Computed properties of La4PdPtAl2 (Pmm2)

This crystal was built from Y2PtAl (Amm2) by making a 1 + 1 superlattice of Pt and Pd (001) planes (on the ordered crystal's own axes), then replacing Y by La.

Method
We optimised the atoms and lattice with plane-wave r2SCAN in VASP, keeping the symmetry. For comparison we relaxed it with PBEsol (VASP) and the machine-learned potential PET-OMat-S.

Computing times, on virtual CPUs of a shared Intel Xeon server
Method | k-points | One run
r2SCAN (VASP) | 10×9×4 | 9.8 min on 6 CPUs
PBEsol (VASP) | 10×9×4 | 6.9 min on 2 CPUs
PET-OMat-S | n/a | under 1 s on 1 CPU
One run is the wall time to compute the 8-atom cell from scratch, at fixed geometry with those k-points, plus any analysis of its bands, orbitals and charges, which differs between methods.

The cell's proportions changed by 25% as it relaxed. The density of states is a broadened average over interpolated bands, and can be 20% or more from the value at the Fermi level itself.

Properties
Method | Formation energy (eV/atom) | Volume per atom (Å³) | Bulk modulus (GPa) | Density of states at E_F (states/eV per atom)
r2SCAN | −0.712 | 27.27 | n/a | 1.10
PBEsol | −0.610 | 25.99 | n/a | 1.15
PET-OMat-S | −0.658 | 27.26 | 55 | n/a

It has no band gap in r2SCAN. r2SCAN-L in the program VASP has no result, as it failed a test of convergence.

Stability
At 0 K, PET-OMat-S finds no imaginary vibration in a supercell of 64 atoms.

Structure
The crystal is orthorhombic (Pmm2). Its primitive cell in fractional coordinates:
a, b, c = 4.738, 4.4, 10.466 Å; α, β, γ = 90°, 90°, 90°
Al 0.5 0.5 0.9109
Al 0 0.5 0.4092
La 0.5 0 0.5026
La 0 0 0.0079
La 0 0.5 0.7091
La 0.5 0.5 0.2112
Pd 0.5 0 0.7877
Pt 0 0 0.2874